Relaxed structures: I

In pure I, one I atom in 24 (site 3 of 4) was replaced by Cl, Se or Te. All runs used one cell of 24 atoms, in which the atoms and the lattice relaxed.

I (C2), relaxed in rVV10:
{"group": "C2", "cell": {"a": 7.731, "b": 4.47, "c": 14.814, "beta": 90.08}, "sites": [["I", "2a", 0, 0.007, 0], ["I", "2b", 0, 0.4151, 0.5], ["I", "4c", 0.0796, 0.6559, 0.1666], ["I", "4c", 0.2148, 0.3597, 0.3333]]}

I (C2), relaxed in HSE06+D3(BJ):
{"group": "C2", "cell": {"a": 7.567, "b": 4.373, "c": 14.594, "beta": 90.03}, "sites": [["I", "2a", 0, 0.9815, 0], ["I", "2b", 0, 0.4234, 0.5], ["I", "4c", 0.076, 0.6517, 0.1667], ["I", "4c", 0.2029, 0.3725, 0.3333]]}

Cl substituting for I (site 3 of 4) in I (C2), 1 in 24, relaxed in rVV10 (doubtful):
24
Lattice="7.6994 -4.4777 0.1188 -7.6787 -4.4429 -0.1477 0.373 -4.5072 -14.697" pbc="T T T"
I 0.337 -13.351 -14.701
I 0.252 -8.873 -14.694
I -3.479 -6.74 -14.66
I 4.161 -6.721 -14.587
Cl -2.986 -8.106 -12.449
I 0.87 -10.453 -12.255
I 4.755 -8.275 -12.157
I 0.919 -6.008 -12.22
I -2.025 -9.407 -10.054
I -5.751 -7.319 -9.942
I 1.964 -7.375 -9.767
I -1.903 -5.174 -9.826
I 0.266 -7.129 -7.356
I -3.585 -4.888 -7.414
I 4.144 -4.844 -7.414
I 0.234 -2.628 -7.369
I -5.324 -5.132 -4.96
I -1.491 -7.363 -4.934
I 2.433 -5.196 -4.873
I -1.493 -2.872 -4.944
I -0.583 -5.992 -2.461
I -4.384 -3.822 -2.475
I 3.288 -3.909 -2.357
I -0.564 -1.53 -2.447

Se substituting for I (site 3 of 4) in I (C2), 1 in 24, spin-polarized, relaxed in rVV10:
24
Lattice="7.7225 -4.552 0.105 -7.6331 -4.3993 -0.1658 0.4026 -4.5732 -14.7599" pbc="T T T"
I -3.367 -11.165 -14.776
I -3.361 -6.918 -14.611
I 1.009 -10.543 -12.395
Se -3.26 -8.569 -12.375
I 0.944 -6.101 -12.323
I 4.854 -8.427 -12.188
I -1.981 -9.507 -10.143
I -5.646 -7.361 -10.067
I 1.973 -7.475 -9.855
I -1.874 -5.249 -9.864
I 0.287 -2.633 -7.492
I 0.277 -7.169 -7.424
I -3.588 -4.863 -7.431
I 4.082 -4.872 -7.368
I -1.436 -7.346 -4.993
I -5.287 -5.011 -4.997
I -1.462 -2.841 -5.016
I 2.465 -5.132 -4.886
I -0.473 -5.981 -2.529
I -4.277 -3.736 -2.465
I -0.556 -1.537 -2.521
I 3.399 -3.78 -2.318
I 0.027 -8.891 -0.075
I -0.005 -4.368 -0.058

Se substituting for I (site 3 of 4) in I (C2), 1 in 24, spin-polarized, relaxed in r2SCAN+D3(BJ):
24
Lattice="7.8235 -4.6181 0.1003 -7.7243 -4.4488 -0.1693 0.4123 -4.6465 -14.7159" pbc="T T T"
I -3.389 -7.171 -14.555
I 4.308 -7.01 -14.606
I 1.014 -10.74 -12.343
Se -3.382 -8.747 -12.347
I 0.918 -6.224 -12.285
I 4.873 -8.552 -12.179
I -2.116 -9.561 -10.141
I -5.836 -7.414 -10.009
I 1.884 -7.521 -9.834
I -2.025 -5.235 -9.846
I 0.285 -7.216 -7.406
I -3.627 -4.869 -7.412
I 4.154 -4.886 -7.368
I 0.285 -2.635 -7.44
I -1.331 -7.364 -4.983
I -5.224 -4.978 -4.977
I -1.364 -2.801 -4.987
I 2.644 -5.144 -4.891
I -0.428 -6.081 -2.522
I -0.519 -1.569 -2.501
I -4.267 -3.808 -2.449
I 3.485 -3.857 -2.344
I 0.022 -4.581 -0.054
I -0.061 -0.073 -0.007

Te substituting for I (site 3 of 4) in I (C2), 1 in 24, spin-polarized, relaxed in rVV10:
24
Lattice="7.7189 -4.5341 0.1302 -7.6519 -4.4204 -0.1562 0.3794 -4.5206 -14.819" pbc="T T T"
I -3.378 -11.046 -14.791
I -3.404 -6.737 -14.821
I 1.005 -10.514 -12.419
Te -3.194 -8.476 -12.418
I 0.898 -6.074 -12.365
I 4.84 -8.353 -12.21
I -5.652 -7.362 -10.095
I -1.936 -9.587 -10.023
I 1.899 -7.419 -9.87
I -1.925 -5.216 -9.917
I -3.643 -4.85 -7.466
I 0.286 -2.652 -7.512
I 0.199 -7.137 -7.421
I 4.03 -4.883 -7.312
I -1.484 -7.344 -4.978
I -5.34 -5.038 -5.042
I -1.478 -2.864 -5.028
I 2.405 -5.083 -4.875
I -0.483 -5.998 -2.513
I -4.333 -3.713 -2.543
I -0.555 -1.571 -2.544
I 3.401 -3.683 -2.291
I 0.029 -8.933 -0.05
I 0.021 -4.4 -0.03

Te substituting for I (site 3 of 4) in I (C2), 1 in 24, spin-polarized, relaxed in r2SCAN+D3(BJ):
24
Lattice="7.8018 -4.6014 0.1095 -7.7217 -4.4655 -0.1508 0.4138 -4.6032 -14.7906" pbc="T T T"
I -3.392 -11.345 -14.802
I -3.421 -6.996 -14.782
I 1.01 -10.704 -12.389
Te -3.307 -8.667 -12.4
I 0.893 -6.193 -12.345
I 4.867 -8.487 -12.223
I -2.054 -9.652 -10.018
I -5.822 -7.413 -10.046
I 1.826 -7.47 -9.862
I -2.047 -5.224 -9.916
I -3.644 -4.876 -7.461
I 0.301 -2.648 -7.484
I 0.244 -7.184 -7.412
I 4.106 -4.908 -7.308
I -1.341 -7.362 -4.971
I -5.23 -5.029 -5.033
I -1.351 -2.828 -5.012
I 2.582 -5.086 -4.877
I -0.43 -6.089 -2.507
I -4.305 -3.78 -2.539
I -0.506 -1.607 -2.533
I 3.484 -3.768 -2.308
I 0.029 -4.594 -0.026
I -0.043 -0.109 -0.02

Te substituting for I (site 3 of 4) in I (C2), 1 in 24, spin-polarized, relaxed in HSE06+D3(BJ):
24
Lattice="7.5332 -4.4162 0.1126 -7.48 -4.3263 -0.1363 0.3971 -4.4097 -14.6398" pbc="T T T"
I -3.246 -10.834 -14.581
I -3.263 -6.666 -14.643
I 0.97 -10.285 -12.301
I 0.855 -5.95 -12.251
Te -3.17 -8.404 -12.231
I 4.745 -8.233 -12.013
I -5.659 -7.163 -9.954
I -1.974 -9.355 -9.91
I 1.737 -7.202 -9.777
I -1.982 -5.108 -9.789
I 0.18 -6.931 -7.358
I 0.258 -2.555 -7.448
I -3.621 -4.709 -7.317
I 3.87 -4.74 -7.186
I -5.123 -4.837 -4.958
I -1.347 -2.727 -4.986
I -1.365 -7.102 -4.932
I 2.434 -4.875 -4.831
I -0.479 -1.55 -2.554
I -0.414 -5.865 -2.516
I -4.151 -3.554 -2.461
I 3.426 -3.516 -2.174
I 0.079 -4.403 -0.059
I -0.003 -0.09 -0.049
